Crystal record: SrCa2Zn9 (R-3m)

The starting structure is a calculated one from the Alexandria database (agm005941056).

How was it computed?
The DFT code relaxed the cell in PBEsol, with the DFT code's soft PAW datasets, plane waves to 420 eV, Gaussian smearing of 0.1 eV. A copy was also relaxed with the hybrid HSE06, the machine-learned potential PET-OMat-S and r2SCAN.

Computing times, on virtual CPUs of a shared AMD EPYC server
Method | k-points | One run
PBEsol | 7×7×7 | 73 s on 1 CPU
r2SCAN | 7×7×7 | 71 s on 1 CPU
HSE06 | 7×7×7 | 45 s on 16 CPUs
PET-OMat-S | n/a | under 1 s on 1 CPU
One run is the wall time to compute the 12-atom cell from scratch, at fixed geometry with those k-points, plus any analysis of its bands, orbitals and charges, which differs between methods.

PBEsol: This metal's shear constants change too much with the k-mesh or smearing to give. HSE06 tends to make a metal's bands too wide and its moments too large, so a GGA is often nearer to measurement. The density of states is a broadened average over interpolated bands, and can be 20% or more from the value at the Fermi level itself.

Where are the atoms?
data_SrCa2Zn9
_symmetry_space_group_name_H-M 'R-3m'
_symmetry_Int_Tables_number 166
_cell_length_a 5.479
_cell_length_b 5.479
_cell_length_c 25.478
_cell_angle_alpha 90
_cell_angle_beta 90
_cell_angle_gamma 120
loop_
_atom_site_label
_atom_site_fract_x
_atom_site_fract_y
_atom_site_fract_z
Ca1 0 0 0.1438
Zn1 0 0 0.5
Zn2 0 0 0.3347
Zn3 0.5028 0.0055 0.0826
Sr1 0 0 0

What does the calculation predict?
Formation energy (eV/atom): PBEsol gives −0.246, HSE06 gives −0.230, PET-OMat-S gives −0.246, r2SCAN gives −0.266
Volume per atom (Å³): PBEsol gives 18.40, HSE06 gives 19.85, PET-OMat-S gives 19.76, r2SCAN gives 18.86
Bulk modulus (GPa): PBEsol gives 60, PET-OMat-S gives 49, r2SCAN gives 59
Density of states within 0.4 eV of E_F (states/eV per atom): PBEsol gives 0.41, HSE06 gives 0.35, r2SCAN gives 0.38

It has no band gap in PBEsol. It has none in HSE06 either.

What is known of its stability?
At 0 K, PBEsol finds no imaginary vibration at the zone centre.